Crystal record: NbRuPdCu (Pmmm)

This crystal was derived from NbRuNiCu (Pmmm) by replacing Ni by Pd.

r2SCAN: meta-GGA DFT (our DFT code), gave the structure
HSE06: hybrid DFT (our DFT code), relaxed for itself

Computing times, on virtual CPUs of a shared AMD EPYC server
Method | k-points | One run
r2SCAN (our DFT code) | 11×10×10 | 44 s on 1 CPU
TM (VASP) | 11×10×10 | not given
SCAN (VASP) | 11×10×10 | not given
HSEsol (our DFT code) | 9×8×8 | 32 s on 4 CPUs
HSE06 (our DFT code) | 9×8×8 | 34 s on 4 CPUs
PBEsol+DMFT (w2dynamics) | 14×12×12 | not given
One run is the wall time to compute the 4-atom cell from scratch, at fixed geometry with those k-points, plus any analysis of its bands, orbitals and charges, which differs between methods. DMFT's k-points and times are for primitive cells, which can have fewer atoms, and one run covers its bands and all the iterations of its loop.

The plasma energy is the unscreened one, from the bands' slopes on the Fermi surface, which was sampled on a fine grid of its own, and not on the k-mesh. It is not the plasmon's energy, which is shifted by transitions between bands. Among metals that have been measured, Drude fits to optical data mostly come within 10% of such values for simple and noble metals. They are up to about 40% lower for transition metals and their compounds, and lower still for strongly correlated ones. The mean over directions is a root mean square. The resistivity is only the part that phonons cause in a perfect, ordered crystal, by the Boltzmann equation with harmonic phonons and no thermal expansion. In tests, half of 74 compounds measured 1.1 to 2 times r2SCAN's value, or 1.2 to 2.1 times PBEsol's, in part from their defects. A quarter measured more, carbides often several times as much, and a few about a third less than was computed. The mean over directions is the inverse of the mean conductivity, and is near a polycrystal's value. HSE06 tends to make a metal's bands too wide and its moments too large, so a GGA is often nearer to measurement.

{"space_group": "Pmmm (No. 47)", "abc_angstrom": [3.581, 3.799, 4.195], "angles": [90, 90, 90], "sites": [["Pd", "1d", 0.5, 0, 0.5], ["Cu", "1g", 0, 0.5, 0.5], ["Nb", "1a", 0, 0, 0], ["Ru", "1f", 0.5, 0.5, 0]]}

At 0 K, r2SCAN finds no imaginary vibration in a supercell of 192 atoms.

Property | Method and value
Formation energy (eV/atom) | r2SCAN gives −0.230, HSE06 gives −0.291
Volume per atom (Å³) | r2SCAN gives 14.27, HSE06 gives 14.17
Resistivity from phonons at 300 K (mean over directions), in μΩ cm | r2SCAN gives 16.2
Drude plasma energy (mean over directions), in eV | r2SCAN gives 3.46

It has no band gap in r2SCAN. It has none in HSEsol or HSE06 either. Dynamical mean-field theory (PBEsol+DMFT in w2dynamics; U = 3 eV and J = 0.48 eV on Nb d; U = 5.1 eV and J = 0.7 eV on Pd d; U = 4.7 eV and J = 0.62 eV on Ru d) describes the paramagnet at 600 K. Such results depend on U and J. The paramagnet is a Fermi liquid. It has a mass enhancement of 1.1 and no large unscreened d moment.